Relaxed structures: Mo

In pure Mo, one Mo atom in 32 was replaced by Mg, V or W. All runs used one cell of 32 atoms, in which the atoms and the lattice relaxed.

Mg substituting for Mo in Mo (Im-3m), 1 in 32, relaxed in LDA (Quantum ESPRESSO):
{"group": "Fm-3m", "cell": {"a": 12.443}, "sites": [["Mg", "4a", 0, 0, 0], ["Mo", "4b", 0, 0, 0.5], ["Mo", "8c", 0.25, 0.25, 0.25], ["Mo", "24d", 0, 0.25, 0.25], ["Mo", "24e", 0, 0, 0.2482], ["Mo", "32f", 0.1241, 0.1241, 0.3759], ["Mo", "32f", 0.1274, 0.1274, 0.1274]]}

V substituting for Mo in Mo (Im-3m), 1 in 32, relaxed in LDA (Quantum ESPRESSO):
{"group": "Fm-3m", "cell": {"a": 12.417}, "sites": [["Mo", "4b", 0, 0, 0.5], ["Mo", "8c", 0.25, 0.25, 0.25], ["Mo", "24d", 0, 0.25, 0.25], ["Mo", "24e", 0, 0, 0.249], ["Mo", "32f", 0.1243, 0.1243, 0.1243], ["Mo", "32f", 0.125, 0.125, 0.375], ["V", "4a", 0, 0, 0]]}
